Relaxed structures: HfZr2TiO8

The amount of N in HfZr2TiO8 was varied, by putting it in place of one O atom (3-fold site) in cells of 24 and 12 atoms. In each cell the atoms and the lattice relaxed.

N substituting for O (3-fold site) in HfZr2TiO8 (P-42m), 6.25% N, spin-polarized, relaxed in PBE (VASP):
24
Lattice="-5.1059 -5.1223 0.0029 -5.1033 5.1198 -0.0054 5.1033 0.0054 -5.1198" pbc="T T T"
Ti -2.578 -2.534 -5.097
Ti 2.54 -2.548 -5.11
Zr -5.113 0.005 -5.087
Zr -0.011 0.012 -5.098
O -1.476 -3.634 -4.068
O -1.455 1.472 -4.108
O -3.644 -1.459 -4.021
O 1.451 -1.454 -4.017
O -1.083 -1.035 -3.598
O -4.038 1.079 -3.617
O 1.059 1.071 -3.608
O -1.09 4.076 -3.611
Zr -5.113 -2.525 -2.558
Zr -0.011 -2.536 -2.55
Hf -2.601 -0.001 -2.563
Hf 2.524 0.013 -2.55
O -6.107 0.99 -1.573
O -4.038 -1.055 -1.483
N -1.051 1.036 -1.527
O -4.044 4.075 -1.497
O -3.562 -3.663 -1.1
O -6.579 -1.511 -1.076
O -1.455 -1.546 -1.091
O -3.592 1.475 -1.087

N substituting for O (3-fold site) in HfZr2TiO8 (P-42m), 12.5% N, spin-polarized, relaxed in PBE (VASP):
12
Lattice="-5.1218 -0.0119 -0.0119 0.012 5.1434 -0.0348 -0.012 0.0348 -5.1434" pbc="T T T"
Zr -0.03 0.037 -5.087
Ti -2.58 2.62 -5.147
O -1.462 1.514 -4.162
O -3.674 3.7 -4.067
O -4.062 1.102 -3.639
O -1.107 4.129 -3.638
Hf -2.647 0.018 -2.571
Zr -0.018 2.645 -2.587
N -1.008 1.002 -1.587
O -4.05 4.093 -1.522
O -3.543 1.47 -1.119
O -1.45 3.57 -1.11
